Relaxed structures: CdS

In CdS, one Cd atom in 16 was replaced by Ge, As or Pt. All runs used one cell of 32 atoms, in which the atoms and the lattice relaxed.

Ge substituting for Cd in CdS (F-43m), 1 in 16, relaxed in r2SCAN (VASP):
{"group": "I-43m", "cell": {"a": 11.798}, "sites": [["Cd", "6b", 0, 0, 0.5], ["Cd", "24g", 0.0001, 0.251, 0.251], ["Ge", "2a", 0, 0, 0], ["S", "8c", 0.1274, 0.1274, 0.8726], ["S", "24g", 0.1245, 0.1245, 0.3747]]}

Ge substituting for Cd in CdS (F-43m), 1 in 16, relaxed in PBEsol (Quantum ESPRESSO):
{"group": "I-43m", "cell": {"a": 11.692}, "sites": [["Cd", "6b", 0, 0, 0.5], ["Cd", "24g", 0.0002, 0.2509, 0.2509], ["Ge", "2a", 0, 0, 0], ["S", "8c", 0.1273, 0.1273, 0.8727], ["S", "24g", 0.1245, 0.1245, 0.3747]]}

As substituting for Cd in CdS (F-43m), 1 in 16, relaxed in r2SCAN (VASP):
{"group": "I-43m", "cell": {"a": 11.813}, "sites": [["As", "2a", 0, 0, 0], ["Cd", "6b", 0, 0, 0.5], ["Cd", "24g", 0.0019, 0.2511, 0.2511], ["S", "8c", 0.1239, 0.1239, 0.8761], ["S", "24g", 0.1247, 0.3748, 0.6252]]}

As substituting for Cd in CdS (F-43m), 1 in 16, relaxed in PBEsol (Quantum ESPRESSO):
{"group": "I-43m", "cell": {"a": 11.708}, "sites": [["As", "2a", 0, 0, 0], ["Cd", "6b", 0, 0, 0.5], ["Cd", "24g", 0.0021, 0.2511, 0.2511], ["S", "8c", 0.1239, 0.1239, 0.8761], ["S", "24g", 0.1246, 0.3747, 0.6253]]}

Pt substituting for Cd in CdS (F-43m), 1 in 16, spin-polarized, relaxed in r2SCAN (VASP):
{"group": "I-43m", "cell": {"a": 11.727}, "sites": [["Cd", "6b", 0, 0, 0.5], ["Cd", "24g", 0.0006, 0.2479, 0.7521], ["Pt", "2a", 0, 0, 0], ["S", "8c", 0.118, 0.118, 0.882], ["S", "24g", 0.1249, 0.3742, 0.6258]]}

Pt substituting for Cd in CdS (F-43m), 1 in 16, spin-polarized, relaxed in PBEsol (Quantum ESPRESSO):
{"group": "I-43m", "cell": {"a": 11.618}, "sites": [["Cd", "6b", 0, 0, 0.5], ["Cd", "24g", 0.0012, 0.2479, 0.7521], ["Pt", "2a", 0, 0, 0], ["S", "8c", 0.1175, 0.1175, 0.8825], ["S", "24g", 0.1252, 0.3743, 0.6257]]}
